Relaxed structures: Sc2TeSe

One point defect at a time was put into Sc2TeSe: Se-on-Te antisite; C interstitial. The perfect cell has 48 atoms. Its lattice was held, and the atoms relaxed.

Sc2TeSe (P-6m2), relaxed in r2SCAN+rVV10:
{"group": "P-6m2", "cell": {"a": 3.935, "c": 6.804}, "sites": [["Sc", "2g", 0, 0, 0.2668], ["Se", "1f", "2/3", "1/3", 0.5], ["Te", "1c", "1/3", "2/3", 0]]}

A neutral Se-on-Te antisite in Sc2TeSe (P-6m2), 48-atom cell, relaxed in r2SCAN:
{"group": "R32", "cell": {"a": 13.703, "c": 20.45}, "sites": [["Sc", "18f", 0, 0.8342, 0.2559], ["Sc", "18f", 0, 0.3331, 0.2556], ["Sc", "18f", 0.0002, 0.8421, 0.414], ["Sc", "18f", 0.0003, 0.8333, 0.9226], ["Se", "3b", 0, 0, 0.5], ["Se", "9d", 0, 0.1668, 0], ["Se", "9d", 0, 0.6646, 0], ["Se", "18f", 0.0002, 0.1663, 0.6663], ["Te", "6c", 0, 0, 0.1664], ["Te", "9e", 0, 0.5002, 0.5], ["Te", "18f", 0.0009, 0.5005, 0.1668]]}

A neutral Se-on-Te antisite in Sc2TeSe (P-6m2), 48-atom cell, relaxed in PBEsol:
{"group": "R32", "cell": {"a": 13.383, "c": 20.549}, "sites": [["Sc", "18f", 0.0001, 0.8342, 0.2558], ["Sc", "18f", 0.0001, 0.3331, 0.2557], ["Sc", "18f", 0.0003, 0.8328, 0.9227], ["Sc", "18f", 0.0003, 0.8414, 0.4139], ["Se", "3b", 0, 0, 0.5], ["Se", "9d", 0, 0.1668, 0], ["Se", "9d", 0, 0.6641, 0], ["Se", "18f", 0.0002, 0.1663, 0.6663], ["Te", "6c", 0, 0, 0.1661], ["Te", "9e", 0, 0.5002, 0.5], ["Te", "18f", 0.0006, 0.5003, 0.1668]]}

A neutral Se-on-Te antisite in Sc2TeSe (P-6m2), 48-atom cell, relaxed in r2SCAN+rVV10:
{"group": "R32", "cell": {"a": 13.63, "c": 20.413}, "sites": [["Sc", "18f", 0, 0.3331, 0.2556], ["Sc", "18f", 0, 0.8341, 0.2559], ["Sc", "18f", 0.0002, 0.8332, 0.9226], ["Sc", "18f", 0.0002, 0.8418, 0.4139], ["Se", "3b", 0, 0, 0.5], ["Se", "9d", 0, 0.1668, 0], ["Se", "9d", 0, 0.6645, 0], ["Se", "18f", 0.0002, 0.1664, 0.6663], ["Te", "6c", 0, 0, 0.1663], ["Te", "9e", 0, 0.5002, 0.5], ["Te", "18f", 0.0009, 0.5005, 0.1668]]}

A neutral C interstitial in Sc2TeSe (P-6m2), 48-atom cell, relaxed in r2SCAN:
{"group": "R3", "cell": {"a": 13.703, "c": 20.45}, "sites": [["C", "3a", 0, 0, 0.0904], ["Sc", "9b", 0.0002, 0.8365, 0.7404], ["Sc", "9b", 0.0002, 0.8293, 0.5845], ["Sc", "9b", 0.0004, 0.3375, 0.9168], ["Sc", "9b", 0.0006, 0.8352, 0.4079], ["Sc", "9b", 0.0006, 0.8302, 0.9158], ["Sc", "9b", 0.0009, 0.3335, 0.739], ["Sc", "9b", 0.1506, 0.1497, 0.0742], ["Sc", "9b", 0.1524, 0.6676, 0.9225], ["Se", "9b", 0.0003, 0.1731, 0.9894], ["Se", "9b", 0.0006, 0.1686, 0.3304], ["Se", "9b", 0.0066, 0.6712, 0.6676], ["Se", "9b", 0.1666, 0.0009, 0.6615], ["Te", "3a", 0, 0, 0.1931], ["Te", "3a", 0, 0, 0.4976], ["Te", "3a", 0, 0, 0.8303], ["Te", "9b", 0.0001, 0.4991, 0.1613], ["Te", "9b", 0.0028, 0.5034, 0.8276], ["Te", "9b", 0.168, 0.8319, 0.8278]]}

A neutral C interstitial in Sc2TeSe (P-6m2), 48-atom cell, relaxed in PBEsol:
{"group": "R3", "cell": {"a": 13.383, "c": 20.549}, "sites": [["C", "3a", 0, 0, 0.9268], ["Sc", "9b", 0.0002, 0.8295, 0.7534], ["Sc", "9b", 0.0003, 0.3336, 0.2425], ["Sc", "9b", 0.0004, 0.8292, 0.4216], ["Sc", "9b", 0.001, 0.8374, 0.2442], ["Sc", "9b", 0.004, 0.3335, 0.0867], ["Sc", "9b", 0.1509, 0.6674, 0.7585], ["Sc", "9b", 0.1533, 0.1523, 0.9111], ["Sc", "9b", 0.162, 0.1616, 0.5771], ["Se", "9b", 0.0004, 0.1677, 0.1659], ["Se", "9b", 0.0004, 0.1727, 0.8269], ["Se", "9b", 0.0063, 0.6715, 0.505], ["Se", "9b", 0.1665, 0.0007, 0.4982], ["Te", "3a", 0, 0, 0.0286], ["Te", "3a", 0, 0, 0.335], ["Te", "3a", 0, 0, 0.6682], ["Te", "9b", 0.0001, 0.4996, 0.9979], ["Te", "9b", 0.0014, 0.5027, 0.6641], ["Te", "9b", 0.1673, 0.3348, 0.6646]]}

A neutral C interstitial in Sc2TeSe (P-6m2), 48-atom cell, relaxed in r2SCAN+rVV10:
{"group": "R3", "cell": {"a": 13.63, "c": 20.413}, "sites": [["C", "3a", 0, 0, 0.0901], ["Sc", "9b", 0.0001, 0.8366, 0.7404], ["Sc", "9b", 0.0002, 0.8293, 0.5846], ["Sc", "9b", 0.0004, 0.3377, 0.9168], ["Sc", "9b", 0.0005, 0.8302, 0.9159], ["Sc", "9b", 0.0006, 0.8354, 0.4079], ["Sc", "9b", 0.001, 0.3336, 0.739], ["Sc", "9b", 0.1514, 0.1504, 0.0742], ["Sc", "9b", 0.1524, 0.6676, 0.9224], ["Se", "9b", 0.0004, 0.173, 0.9894], ["Se", "9b", 0.0006, 0.1685, 0.3303], ["Se", "9b", 0.0065, 0.6712, 0.6677], ["Se", "9b", 0.1666, 0.0009, 0.6615], ["Te", "3a", 0, 0, 0.1927], ["Te", "3a", 0, 0, 0.4978], ["Te", "3a", 0, 0, 0.8304], ["Te", "9b", 0.0001, 0.4991, 0.1613], ["Te", "9b", 0.0027, 0.5034, 0.8275], ["Te", "9b", 0.1679, 0.8319, 0.8278]]}
